Relaxed structures: TiMoGe2

Biaxial strain was applied to TiMoGe2 in the (0001) plane. Positive strain is tensile. The atoms and the rest of the lattice relaxed, so that the only stress is the imposed one.

TiMoGe2 (P-6m2), relaxed in r2SCAN (VASP):
{"group": "P-6m2", "cell": {"a": 3.042, "c": 7.944}, "sites": [["Ge", "2i", "2/3", "1/3", 0.2568], ["Mo", "1d", "1/3", "2/3", 0.5], ["Ti", "1c", "1/3", "2/3", 0]]}

TiMoGe2 (P-6m2), relaxed in LDA (GPAW):
{"group": "P-6m2", "cell": {"a": 2.979, "c": 7.899}, "sites": [["Ge", "2i", "2/3", "1/3", 0.2556], ["Mo", "1d", "1/3", "2/3", 0.5], ["Ti", "1c", "1/3", "2/3", 0]]}

TiMoGe2 (P-6m2), relaxed in optB88-vdW (CP2K):
{"group": "P-6m2", "cell": {"a": 3.076, "c": 8.054}, "sites": [["Ge", "2i", "2/3", "1/3", 0.256], ["Mo", "1d", "1/3", "2/3", 0.5], ["Ti", "1c", "1/3", "2/3", 0]]}

TiMoGe2 (P-6m2), +0.8% biaxial strain in the (0001) plane, relaxed in r2SCAN (VASP):
{"group": "P-6m2", "cell": {"a": 3.066, "c": 7.871}, "sites": [["Ge", "2h", "1/3", "2/3", 0.2569], ["Mo", "1b", 0, 0, 0.5], ["Ti", "1a", 0, 0, 0]]}

TiMoGe2 (P-6m2), +0.8% biaxial strain in the (0001) plane, relaxed in PBE (Quantum ESPRESSO):
{"group": "P-6m2", "cell": {"a": 3.064, "c": 7.996}, "sites": [["Ge", "2h", "1/3", "2/3", 0.2566], ["Mo", "1b", 0, 0, 0.5], ["Ti", "1a", 0, 0, 0]]}

TiMoGe2 (P-6m2), +0.8% biaxial strain in the (0001) plane, relaxed in LDA (GPAW):
{"group": "P-6m2", "cell": {"a": 3.002, "c": 7.838}, "sites": [["Ge", "2i", "2/3", "1/3", 0.2557], ["Mo", "1d", "1/3", "2/3", 0.5], ["Ti", "1c", "1/3", "2/3", 0]]}

TiMoGe2 (P-6m2), +0.8% biaxial strain in the (0001) plane, relaxed in optB88-vdW (CP2K):
{"group": "P-6m2", "cell": {"a": 3.1, "c": 7.981}, "sites": [["Ge", "2h", "1/3", "2/3", 0.2561], ["Mo", "1b", 0, 0, 0.5], ["Ti", "1a", 0, 0, 0]]}

TiMoGe2 (P-6m2), +1.6% biaxial strain in the (0001) plane, relaxed in r2SCAN (VASP):
{"group": "P-6m2", "cell": {"a": 3.09, "c": 7.799}, "sites": [["Ge", "2h", "1/3", "2/3", 0.257], ["Mo", "1b", 0, 0, 0.5], ["Ti", "1a", 0, 0, 0]]}

TiMoGe2 (P-6m2), +1.6% biaxial strain in the (0001) plane, relaxed in PBE (Quantum ESPRESSO):
{"group": "P-6m2", "cell": {"a": 3.088, "c": 7.925}, "sites": [["Ge", "2h", "1/3", "2/3", 0.2566], ["Mo", "1b", 0, 0, 0.5], ["Ti", "1a", 0, 0, 0]]}

TiMoGe2 (P-6m2), +1.6% biaxial strain in the (0001) plane, relaxed in LDA (GPAW):
{"group": "P-6m2", "cell": {"a": 3.026, "c": 7.768}, "sites": [["Ge", "2i", "2/3", "1/3", 0.2558], ["Mo", "1d", "1/3", "2/3", 0.5], ["Ti", "1c", "1/3", "2/3", 0]]}

TiMoGe2 (P-6m2), +1.6% biaxial strain in the (0001) plane, relaxed in optB88-vdW (CP2K):
{"group": "P-6m2", "cell": {"a": 3.125, "c": 7.903}, "sites": [["Ge", "2h", "1/3", "2/3", 0.2562], ["Mo", "1b", 0, 0, 0.5], ["Ti", "1a", 0, 0, 0]]}

TiMoGe2 (P-6m2), +2.4% biaxial strain in the (0001) plane, relaxed in r2SCAN (VASP):
{"group": "P-6m2", "cell": {"a": 3.114, "c": 7.736}, "sites": [["Ge", "2h", "1/3", "2/3", 0.2572], ["Mo", "1b", 0, 0, 0.5], ["Ti", "1a", 0, 0, 0]]}

TiMoGe2 (P-6m2), +2.4% biaxial strain in the (0001) plane, relaxed in PBE (Quantum ESPRESSO):
{"group": "P-6m2", "cell": {"a": 3.113, "c": 7.851}, "sites": [["Ge", "2h", "1/3", "2/3", 0.2567], ["Mo", "1b", 0, 0, 0.5], ["Ti", "1a", 0, 0, 0]]}

TiMoGe2 (P-6m2), +2.4% biaxial strain in the (0001) plane, relaxed in LDA (GPAW):
{"group": "P-6m2", "cell": {"a": 3.05, "c": 7.697}, "sites": [["Ge", "2i", "2/3", "1/3", 0.2559], ["Mo", "1d", "1/3", "2/3", 0.5], ["Ti", "1c", "1/3", "2/3", 0]]}

TiMoGe2 (P-6m2), +2.4% biaxial strain in the (0001) plane, relaxed in optB88-vdW (CP2K):
{"group": "P-6m2", "cell": {"a": 3.15, "c": 7.833}, "sites": [["Ge", "2h", "1/3", "2/3", 0.2563], ["Mo", "1b", 0, 0, 0.5], ["Ti", "1a", 0, 0, 0]]}

TiMoGe2 (P-6m2), +2.4% biaxial strain in the (0001) plane, other dimensions held, relaxed in r2SCAN (VASP):
{"group": "P-6m2", "cell": {"a": 3.114, "c": 7.944}, "sites": [["Ge", "2h", "1/3", "2/3", 0.2584], ["Mo", "1b", 0, 0, 0.5], ["Ti", "1a", 0, 0, 0]]}

TiMoGe2 (P-6m2), +2.4% biaxial strain in the (0001) plane, other dimensions held, relaxed in PBE (Quantum ESPRESSO):
{"group": "P-6m2", "cell": {"a": 3.113, "c": 8.059}, "sites": [["Ge", "2h", "1/3", "2/3", 0.258], ["Mo", "1b", 0, 0, 0.5], ["Ti", "1a", 0, 0, 0]]}

TiMoGe2 (P-6m2), +2.4% biaxial strain in the (0001) plane, other dimensions held, relaxed in LDA (GPAW):
{"group": "P-6m2", "cell": {"a": 3.05, "c": 7.902}, "sites": [["Ge", "2i", "2/3", "1/3", 0.2572], ["Mo", "1d", "1/3", "2/3", 0.5], ["Ti", "1c", "1/3", "2/3", 0]]}

TiMoGe2 (P-6m2), +2.4% biaxial strain in the (0001) plane, other dimensions held, relaxed in optB88-vdW (CP2K):
{"group": "P-6m2", "cell": {"a": 3.15, "c": 8.055}, "sites": [["Ge", "2h", "1/3", "2/3", 0.2576], ["Mo", "1b", 0, 0, 0.5], ["Ti", "1a", 0, 0, 0]]}
